Relaxed structures: Fe5Co4Pd

The amount of Ru in Fe5Co4Pd was varied, by putting it in place of one Co atom (8-fold site) in cells of 20 and 10 atoms. In each cell the atoms and the lattice relaxed.

Fe5Co4Pd (P4/mmm), spin-polarized, relaxed in SCAN (VASP):
{"group": "P4/mmm", "cell": {"a": 2.805, "c": 14.89}, "sites": [["Co", "2h", 0.5, 0.5, 0.0963], ["Co", "2h", 0.5, 0.5, 0.2871], ["Fe", "1a", 0, 0, 0], ["Fe", "2g", 0, 0, 0.1913], ["Fe", "2g", 0, 0, 0.3822], ["Pd", "1d", 0.5, 0.5, 0.5]]}

Ru substituting for Co (8-fold site) in Fe5Co4Pd (P4/mmm), 12.5% Ru, spin-polarized, relaxed in PBEsol (VASP):
20
Lattice="-2.7814 2.7814 0 -2.7814 -2.7814 0 2.7814 0 15.0616" pbc="T T T"
Ru -1.391 -1.391 1.431
Co -1.391 1.391 1.431
Fe -2.781 0 2.942
Fe 0 0 2.942
Co -1.391 -1.391 4.337
Co -1.391 1.391 4.34
Fe -2.781 0 5.783
Fe 0 0 5.783
Pd -1.391 1.391 7.549
Pd -1.391 -1.391 7.55
Fe -2.781 0 9.318
Fe 0 0 9.318
Co -1.391 -1.391 10.763
Co -1.391 1.391 10.763
Fe -2.781 0 12.158
Fe 0 0 12.158
Co -1.391 -1.391 13.572
Co -1.391 1.391 13.573
Fe -2.781 0 14.983
Fe 0 0 14.983

Ru substituting for Co (8-fold site) in Fe5Co4Pd (P4/mmm), 12.5% Ru, spin-polarized, relaxed in SCAN (VASP):
20
Lattice="-2.8402 2.8402 0 -2.8402 -2.8402 0 2.8402 0 14.8316" pbc="T T T"
Ru -1.42 -1.42 1.43
Co -1.42 1.42 1.437
Fe -2.84 0 2.915
Fe 0 0 2.915
Co -1.42 -1.42 4.328
Co -1.42 1.42 4.327
Fe -2.84 0 5.716
Fe 0 0 5.716
Pd -1.42 -1.42 7.443
Pd -1.42 1.42 7.421
Fe -2.84 0 9.146
Fe 0 0 9.146
Co -1.42 -1.42 10.523
Co -1.42 1.42 10.52
Fe -2.84 0 11.951
Fe 0 0 11.951
Co -1.42 -1.42 13.371
Co -1.42 1.42 13.359
Fe -2.84 0 14.767
Fe 0 0 14.767

Ru substituting for Co (8-fold site) in Fe5Co4Pd (P4/mmm), 25% Ru, spin-polarized, relaxed in PBEsol (VASP):
10
Lattice="2.6891 0 0 0 2.6891 0 0 0 16.0518" pbc="T T T"
Ru 1.345 1.345 1.528
Fe 0 0 3.239
Co 1.345 1.345 4.715
Fe 0 0 6.228
Pd 1.345 1.345 8.072
Fe 0 0 9.918
Co 1.345 1.345 11.457
Fe 0 0 12.902
Co 1.345 1.345 14.351
Fe 0 0 15.875

Ru substituting for Co (8-fold site) in Fe5Co4Pd (P4/mmm), 25% Ru, spin-polarized, relaxed in SCAN (VASP) (doubtful: it relaxed to a cell whose proportions differ from the given one's by over 8%):
10
Lattice="2.8545 0 0 0 2.8545 0 0 0 14.871" pbc="T T T"
Ru 1.427 1.427 1.432
Fe 0 0 2.979
Co 1.427 1.427 4.4
Fe 0 0 5.772
Pd 1.427 1.427 7.466
Fe 0 0 9.163
Co 1.427 1.427 10.534
Fe 0 0 11.949
Co 1.427 1.427 13.352
Fe 0 0 14.745
